Relaxed structures: NiAuPb2

Biaxial strain was applied to NiAuPb2 in the (10-10) plane. Positive strain is tensile. The atoms and the rest of the lattice relaxed, so that the only stress is the imposed one.

NiAuPb2 (P-3m1), relaxed in LDA (VASP):
{"group": "P-3m1", "cell": {"a": 4.274, "c": 5.236}, "sites": [["Au", "1b", 0, 0, 0.5], ["Ni", "1a", 0, 0, 0], ["Pb", "2d", "1/3", "2/3", 0.2155]]}

NiAuPb2 (P-3m1), relaxed in vdW-DF2 (VASP):
{"group": "P-3m1", "cell": {"a": 4.662, "c": 5.522}, "sites": [["Au", "1b", 0, 0, 0.5], ["Ni", "1a", 0, 0, 0], ["Pb", "2d", "1/3", "2/3", 0.2095]]}

NiAuPb2 (P-3m1), -1.2% biaxial strain in the (10-10) plane, relaxed in r2SCAN (our DFT code):
{"group": "C2/m", "cell": {"a": 7.661, "b": 4.309, "c": 5.243, "beta": 90.62}, "sites": [["Au", "2c", 0, 0, 0.5], ["Ni", "2a", 0, 0, 0], ["Pb", "4i", 0.169, 0.5, 0.214]]}

NiAuPb2 (P-3m1), -1.2% biaxial strain in the (10-10) plane, relaxed in PBEsol (our DFT code):
{"group": "C2/m", "cell": {"a": 7.605, "b": 4.276, "c": 5.202, "beta": 90.58}, "sites": [["Au", "2c", 0, 0, 0.5], ["Ni", "2a", 0, 0, 0], ["Pb", "4i", 0.1691, 0.5, 0.2154]]}

NiAuPb2 (P-3m1), -1.2% biaxial strain in the (10-10) plane, relaxed in LDA (VASP):
{"group": "C2/m", "cell": {"a": 7.514, "b": 4.223, "c": 5.173, "beta": 90.55}, "sites": [["Au", "2c", 0, 0, 0.5], ["Ni", "2a", 0, 0, 0], ["Pb", "4i", 0.1692, 0.5, 0.2155]]}

NiAuPb2 (P-3m1), -1.2% biaxial strain in the (10-10) plane, relaxed in HSE06 (our DFT code):
{"group": "C2/m", "cell": {"a": 7.695, "b": 4.3, "c": 5.237, "beta": 91.15}, "sites": [["Au", "2c", 0, 0, 0.5], ["Ni", "2a", 0, 0, 0], ["Pb", "4i", 0.1703, 0.5, 0.2103]]}

NiAuPb2 (P-3m1), -2.4% biaxial strain in the (10-10) plane, relaxed in r2SCAN (our DFT code):
{"group": "C2/m", "cell": {"a": 7.786, "b": 4.257, "c": 5.18, "beta": 91.46}, "sites": [["Au", "2c", 0, 0, 0.5], ["Ni", "2a", 0, 0, 0], ["Pb", "4i", 0.1715, 0.5, 0.2141]]}

NiAuPb2 (P-3m1), -2.4% biaxial strain in the (10-10) plane, relaxed in PBEsol (our DFT code):
{"group": "C2/m", "cell": {"a": 7.728, "b": 4.224, "c": 5.139, "beta": 91.33}, "sites": [["Au", "2c", 0, 0, 0.5], ["Ni", "2a", 0, 0, 0], ["Pb", "4i", 0.1716, 0.5, 0.2157]]}

NiAuPb2 (P-3m1), -2.4% biaxial strain in the (10-10) plane, relaxed in LDA (VASP):
{"group": "C2/m", "cell": {"a": 7.637, "b": 4.172, "c": 5.111, "beta": 91.26}, "sites": [["Au", "2c", 0, 0, 0.5], ["Ni", "2a", 0, 0, 0], ["Pb", "4i", 0.1718, 0.5, 0.2157]]}

NiAuPb2 (P-3m1), -2.4% biaxial strain in the (10-10) plane, relaxed in HSE06 (our DFT code):
{"group": "C2/m", "cell": {"a": 7.81, "b": 4.247, "c": 5.174, "beta": 91.83}, "sites": [["Au", "2c", 0, 0, 0.5], ["Ni", "2a", 0, 0, 0], ["Pb", "4i", 0.1724, 0.5, 0.2114]]}

NiAuPb2 (P-3m1), -3.6% biaxial strain in the (10-10) plane, relaxed in r2SCAN (our DFT code):
{"group": "C2/m", "cell": {"a": 7.933, "b": 4.204, "c": 5.115, "beta": 92.44}, "sites": [["Au", "2c", 0, 0, 0.5], ["Ni", "2a", 0, 0, 0], ["Pb", "4i", 0.174, 0.5, 0.2142]]}

NiAuPb2 (P-3m1), -3.6% biaxial strain in the (10-10) plane, relaxed in PBEsol (our DFT code):
{"group": "C2/m", "cell": {"a": 7.872, "b": 4.173, "c": 5.075, "beta": 92.32}, "sites": [["Au", "2c", 0, 0, 0.5], ["Ni", "2a", 0, 0, 0], ["Pb", "4i", 0.174, 0.5, 0.2159]]}

NiAuPb2 (P-3m1), -3.6% biaxial strain in the (10-10) plane, relaxed in LDA (VASP):
{"group": "C2/m", "cell": {"a": 7.777, "b": 4.12, "c": 5.047, "beta": 92.08}, "sites": [["Au", "2c", 0, 0, 0.5], ["Ni", "2a", 0, 0, 0], ["Pb", "4i", 0.1742, 0.5, 0.2161]]}

NiAuPb2 (P-3m1), -3.6% biaxial strain in the (10-10) plane, relaxed in vdW-DF2 (VASP):
{"group": "C2/m", "cell": {"a": 8.531, "b": 4.496, "c": 5.325, "beta": 93.29}, "sites": [["Au", "2c", 0, 0, 0.5], ["Ni", "2a", 0, 0, 0], ["Pb", "4i", 0.1719, 0.5, 0.2095]]}

NiAuPb2 (P-3m1), -3.6% biaxial strain in the (10-10) plane, relaxed in HSE06 (our DFT code):
{"group": "C2/m", "cell": {"a": 7.935, "b": 4.195, "c": 5.11, "beta": 92.61}, "sites": [["Au", "2c", 0, 0, 0.5], ["Ni", "2a", 0, 0, 0], ["Pb", "4i", 0.1744, 0.5, 0.2128]]}

NiAuPb2 (P-3m1), -3.6% biaxial strain in the (10-10) plane, other dimensions held, relaxed in r2SCAN (our DFT code):
{"group": "C2/m", "cell": {"a": 7.554, "b": 4.204, "c": 5.116, "beta": 90.0}, "sites": [["Au", "2c", 0, 0, 0.5], ["Ni", "2a", 0, 0, 0], ["Pb", "4i", 0.1704, 0.5, 0.2153]]}

NiAuPb2 (P-3m1), -3.6% biaxial strain in the (10-10) plane, other dimensions held, relaxed in PBEsol (our DFT code):
{"group": "C2/m", "cell": {"a": 7.497, "b": 4.173, "c": 5.075, "beta": 90.0}, "sites": [["Au", "2c", 0, 0, 0.5], ["Ni", "2a", 0, 0, 0], ["Pb", "4i", 0.1705, 0.5, 0.2164]]}

NiAuPb2 (P-3m1), -3.6% biaxial strain in the (10-10) plane, other dimensions held, relaxed in LDA (VASP):
{"group": "C2/m", "cell": {"a": 7.403, "b": 4.12, "c": 5.048, "beta": 90.0}, "sites": [["Au", "2c", 0, 0, 0.5], ["Ni", "2a", 0, 0, 0], ["Pb", "4i", 0.1706, 0.5, 0.2162]]}

NiAuPb2 (P-3m1), -3.6% biaxial strain in the (10-10) plane, other dimensions held, relaxed in HSE06 (our DFT code):
{"group": "C2/m", "cell": {"a": 7.538, "b": 4.195, "c": 5.11, "beta": 90.0}, "sites": [["Au", "2c", 0, 0, 0.5], ["Ni", "2a", 0, 0, 0], ["Pb", "4i", 0.1708, 0.5, 0.2134]]}
